Relaxed structures: NbRhNi

Films of NbRhNi with (100) faces were cut to different thicknesses. Each has the bulk's composition, and bare surfaces. Indices refer to the conventional cell of the ordered crystal (Amm2). The in-plane lattice was held at the bulk's, and all atoms relaxed.

The (100) surface of NbRhNi (Amm2), 5.8 Å film, relaxed in r2SCAN:
9
Lattice="3.5887 0 0 -1.7943 6.0244 0 0 0 16.8525" pbc="T T F"
Nb 0 0.013 6.535
Rh 1.794 2.036 6.541
Ni 0 4.233 6.598
Ni 1.794 0.28 8.426
Nb 0 2.35 8.426
Rh 1.794 4.374 8.426
Nb 0 0.013 10.318
Rh 1.794 2.036 10.312
Ni 0 4.233 10.254

The (100) surface of NbRhNi (Amm2), 5.8 Å film, relaxed in PBEsol:
9
Lattice="3.6074 0 0 -1.8037 5.9552 0 0 0 16.8525" pbc="T T F"
Nb 0 0.028 6.544
Rh 1.804 2.018 6.561
Ni 0 4.185 6.622
Ni 1.804 0.253 8.426
Nb 0 2.316 8.426
Rh 1.804 4.315 8.426
Ni 0 4.185 10.23
Nb 0 0.028 10.308
Rh 1.804 2.018 10.291

The (100) surface of NbRhNi (Amm2), 5.8 Å film, relaxed in r2SCAN+rVV10:
9
Lattice="3.5859 0 0 -1.793 5.9978 0 0 0 16.8525" pbc="T T F"
Nb 0 0.014 6.53
Rh 1.793 2.032 6.544
Ni 0 4.212 6.603
Ni 1.793 0.274 8.426
Nb 0 2.337 8.426
Rh 1.793 4.355 8.426
Ni 0 4.212 10.249
Nb 0 0.014 10.323
Rh 1.793 2.032 10.308

The (100) surface of NbRhNi (Amm2), 9.6 Å film, relaxed in r2SCAN:
15
Lattice="3.5887 0 0 -1.7943 6.0244 0 0 0 20.7049" pbc="T T F"
Rh 1.794 2.034 6.497
Nb 1.794 6.005 6.515
Ni 0 4.234 6.608
Ni 1.794 0.282 8.383
Nb 0 2.36 8.351
Rh 1.794 4.339 8.484
Nb 0 0.047 10.352
Rh 1.794 2.139 10.352
Ni 0 4.177 10.352
Rh 1.794 4.339 12.221
Ni 1.794 0.282 12.322
Nb 0 2.36 12.354
Ni 0 4.234 14.097
Rh 1.794 2.034 14.208
Nb 1.794 6.005 14.19

The (100) surface of NbRhNi (Amm2), 9.6 Å film, relaxed in PBEsol:
15
Lattice="3.6074 0 0 -1.8037 5.9552 0 0 0 20.7049" pbc="T T F"
Nb 0 0.003 6.547
Rh 1.804 2.016 6.538
Ni 0 4.189 6.645
Ni 1.804 0.257 8.404
Nb 0 2.328 8.378
Rh 1.804 4.283 8.497
Nb 0 0.05 10.352
Rh 1.804 2.118 10.352
Ni 0 4.125 10.352
Rh 1.804 4.283 12.208
Ni 1.804 0.257 12.301
Nb 0 2.328 12.327
Ni 0 4.189 14.06
Nb 0 0.003 14.158
Rh 1.804 2.016 14.167

The (100) surface of NbRhNi (Amm2), 9.6 Å film, relaxed in r2SCAN+rVV10:
15
Lattice="3.5859 0 0 -1.793 5.9978 0 0 0 20.7049" pbc="T T F"
Rh 1.793 2.029 6.507
Nb 1.793 5.979 6.517
Ni 0 4.213 6.619
Ni 1.793 0.276 8.391
Nb 0 2.346 8.359
Rh 1.793 4.319 8.49
Nb 0 0.049 10.352
Rh 1.793 2.136 10.352
Ni 0 4.162 10.352
Rh 1.793 4.319 12.215
Ni 1.793 0.276 12.314
Nb 0 2.346 12.346
Ni 0 4.213 14.086
Rh 1.793 2.029 14.198
Nb 1.793 5.979 14.188

The (100) surface of NbRhNi (Amm2), 13.5 Å film, relaxed in r2SCAN:
21
Lattice="3.5887 0 0 -1.7943 6.0244 0 0 0 24.5574" pbc="T T F"
Rh 1.794 2.024 6.466
Nb 1.794 6.004 6.492
Ni 0 4.237 6.591
Nb 0 2.357 8.327
Ni 1.794 0.28 8.368
Rh 1.794 4.335 8.466
Nb 0 0.023 10.34
Rh 1.794 2.136 10.326
Ni 0 4.17 10.351
Ni 1.794 0.307 12.279
Nb 0 2.381 12.279
Rh 1.794 4.303 12.279
Nb 0 0.023 14.218
Rh 1.794 2.136 14.232
Ni 0 4.17 14.206
Rh 1.794 4.335 16.092
Ni 1.794 0.28 16.19
Nb 0 2.357 16.23
Ni 0 4.237 17.967
Rh 1.794 2.024 18.091
Nb 1.794 6.004 18.065

The (100) surface of NbRhNi (Amm2), 13.5 Å film, relaxed in PBEsol:
21
Lattice="3.6074 0 0 -1.8037 5.9552 0 0 0 24.5574" pbc="T T F"
Nb 0 0.002 6.546
Rh 1.804 2.008 6.529
Ni 0 4.191 6.648
Ni 1.804 0.257 8.409
Nb 0 2.327 8.376
Rh 1.804 4.281 8.5
Rh 1.804 2.117 10.346
Nb 0 0.032 10.36
Ni 0 4.12 10.37
Ni 1.804 0.284 12.279
Nb 0 2.345 12.279
Rh 1.804 4.248 12.279
Nb 0 0.032 14.197
Rh 1.804 2.117 14.212
Ni 0 4.12 14.188
Ni 1.804 0.257 16.148
Rh 1.804 4.281 16.058
Nb 0 2.327 16.182
Ni 0 4.191 17.909
Nb 0 0.002 18.011
Rh 1.804 2.008 18.029

The (100) surface of NbRhNi (Amm2), 13.5 Å film, relaxed in r2SCAN+rVV10:
21
Lattice="3.5859 0 0 -1.793 5.9978 0 0 0 24.5574" pbc="T T F"
Rh 1.793 2.019 6.485
Nb 1.793 5.977 6.502
Ni 0 4.216 6.609
Nb 0 2.344 8.344
Ni 1.793 0.274 8.384
Rh 1.793 4.315 8.48
Nb 0 0.027 10.347
Rh 1.793 2.132 10.333
Ni 0 4.154 10.359
Ni 1.793 0.301 12.279
Nb 0 2.368 12.279
Rh 1.793 4.283 12.279
Nb 0 0.027 14.211
Rh 1.793 2.132 14.224
Ni 0 4.154 14.199
Rh 1.793 4.315 16.078
Ni 1.793 0.274 16.174
Nb 0 2.344 16.214
Ni 0 4.216 17.948
Rh 1.793 2.019 18.072
Nb 1.793 5.977 18.055

The (100) surface of NbRhNi (Amm2), 17.3 Å film, relaxed in r2SCAN:
27
Lattice="3.5887 0 0 -1.7943 6.0244 0 0 0 28.4098" pbc="T T F"
Rh 1.794 2.022 6.45
Nb 1.794 5.998 6.471
Ni 0 4.235 6.571
Ni 1.794 0.275 8.347
Nb 0 2.354 8.306
Rh 1.794 4.332 8.448
Nb 0 0.023 10.319
Rh 1.794 2.133 10.305
Ni 0 4.172 10.336
Ni 1.794 0.309 12.262
Nb 0 2.38 12.257
Rh 1.794 4.303 12.264
Nb 0 0.003 14.205
Rh 1.794 2.135 14.205
Ni 0 4.165 14.205
Ni 1.794 0.309 16.147
Rh 1.794 4.303 16.146
Nb 0 2.38 16.153
Nb 0 0.023 18.091
Rh 1.794 2.133 18.105
Ni 0 4.172 18.074
Rh 1.794 4.332 19.962
Ni 1.794 0.275 20.063
Nb 0 2.354 20.104
Ni 0 4.235 21.839
Nb 1.794 5.998 21.939
Rh 1.794 2.022 21.96

The (100) surface of NbRhNi (Amm2), 17.3 Å film, relaxed in PBEsol:
27
Lattice="3.6074 0 0 -1.8037 5.9552 0 0 0 28.4098" pbc="T T F"
Rh 1.804 2.008 6.532
Nb 1.804 5.953 6.545
Ni 0 4.19 6.649
Ni 1.804 0.254 8.41
Nb 0 2.325 8.375
Rh 1.804 4.279 8.501
Rh 1.804 2.115 10.345
Nb 0 0.033 10.36
Ni 0 4.122 10.373
Ni 1.804 0.287 12.283
Nb 0 2.343 12.278
Rh 1.804 4.248 12.281
Nb 0 0.012 14.205
Rh 1.804 2.117 14.205
Ni 0 4.115 14.205
Ni 1.804 0.287 16.127
Nb 0 2.343 16.132
Rh 1.804 4.248 16.129
Ni 0 4.122 18.037
Nb 0 0.033 18.05
Rh 1.804 2.115 18.065
Rh 1.804 4.279 19.909
Ni 1.804 0.254 20
Nb 0 2.325 20.035
Ni 0 4.19 21.761
Rh 1.804 2.008 21.877
Nb 1.804 5.953 21.865

The (100) surface of NbRhNi (Amm2), 17.3 Å film, relaxed in r2SCAN+rVV10:
27
Lattice="3.5859 0 0 -1.793 5.9978 0 0 0 28.4098" pbc="T T F"
Rh 1.793 2.017 6.477
Nb 1.793 5.971 6.489
Ni 0 4.214 6.598
Nb 0 2.341 8.33
Ni 1.793 0.27 8.371
Rh 1.793 4.312 8.469
Nb 0 0.027 10.334
Rh 1.793 2.128 10.32
Ni 0 4.156 10.351
Ni 1.793 0.303 12.27
Nb 0 2.366 12.265
Rh 1.793 4.283 12.271
Nb 0 0.006 14.205
Rh 1.793 2.13 14.205
Ni 0 4.149 14.205
Ni 1.793 0.303 16.14
Nb 0 2.366 16.145
Rh 1.793 4.283 16.139
Nb 0 0.027 18.076
Rh 1.793 2.128 18.09
Ni 0 4.156 18.059
Rh 1.793 4.312 19.94
Ni 1.793 0.27 20.038
Nb 0 2.341 20.08
Ni 0 4.214 21.812
Rh 1.793 2.017 21.933
Nb 1.793 5.971 21.921
